Relaxed structures: PtSn4

Biaxial strain was applied to PtSn4 in the (001) plane. Positive strain is tensile. The atoms and the rest of the lattice relaxed, so that the only stress is the imposed one.

PtSn4 (Ccce), relaxed in LDA (Quantum ESPRESSO):
{"group": "Ccce", "origin": 2, "cell": {"a": 6.372, "b": 11.303, "c": 6.334}, "sites": [["Pt", "4a", 0, 0.25, 0.25], ["Sn", "16i", 0.1661, 0.1235, 0.5844]]}

PtSn4 (Ccce), -1.2% biaxial strain in the (001) plane, relaxed in r2SCAN (VASP):
{"group": "Ccce", "origin": 2, "cell": {"a": 6.392, "b": 11.389, "c": 6.491}, "sites": [["Pt", "4a", 0, 0.25, 0.25], ["Sn", "16i", 0.1657, 0.1238, 0.5847]]}

PtSn4 (Ccce), -1.2% biaxial strain in the (001) plane, relaxed in LDA (Quantum ESPRESSO):
{"group": "Ccce", "origin": 2, "cell": {"a": 6.295, "b": 11.167, "c": 6.394}, "sites": [["Pt", "4a", 0, 0.25, 0.25], ["Sn", "16i", 0.1637, 0.1232, 0.5838]]}

PtSn4 (Ccce), -2.4% biaxial strain in the (001) plane, relaxed in r2SCAN (VASP):
{"group": "Ccce", "origin": 2, "cell": {"a": 6.314, "b": 11.251, "c": 6.543}, "sites": [["Pt", "4a", 0, 0.25, 0.25], ["Sn", "16i", 0.1636, 0.1234, 0.5839]]}

PtSn4 (Ccce), -2.4% biaxial strain in the (001) plane, relaxed in LDA (Quantum ESPRESSO):
{"group": "Ccce", "origin": 2, "cell": {"a": 6.219, "b": 11.032, "c": 6.451}, "sites": [["Pt", "4a", 0, 0.25, 0.25], ["Sn", "16i", 0.1613, 0.1228, 0.583]]}

PtSn4 (Ccce), -3.6% biaxial strain in the (001) plane, relaxed in r2SCAN (VASP):
{"group": "Ccce", "origin": 2, "cell": {"a": 6.236, "b": 11.112, "c": 6.591}, "sites": [["Pt", "4a", 0, 0.25, 0.25], ["Sn", "16i", 0.1615, 0.123, 0.5831]]}

PtSn4 (Ccce), -3.6% biaxial strain in the (001) plane, relaxed in LDA (Quantum ESPRESSO):
{"group": "Ccce", "origin": 2, "cell": {"a": 6.142, "b": 10.896, "c": 6.499}, "sites": [["Pt", "4a", 0, 0.25, 0.25], ["Sn", "16i", 0.1595, 0.1224, 0.5824]]}

PtSn4 (Ccce), -3.6% biaxial strain in the (001) plane, other dimensions held, relaxed in r2SCAN (VASP):
{"group": "Ccce", "origin": 2, "cell": {"a": 6.236, "b": 11.112, "c": 6.435}, "sites": [["Pt", "4a", 0, 0.25, 0.25], ["Sn", "16i", 0.1624, 0.122, 0.5838]]}

PtSn4 (Ccce), -3.6% biaxial strain in the (001) plane, other dimensions held, relaxed in LDA (Quantum ESPRESSO):
{"group": "Ccce", "origin": 2, "cell": {"a": 6.142, "b": 10.896, "c": 6.334}, "sites": [["Pt", "4a", 0, 0.25, 0.25], ["Sn", "16i", 0.1605, 0.1214, 0.5832]]}
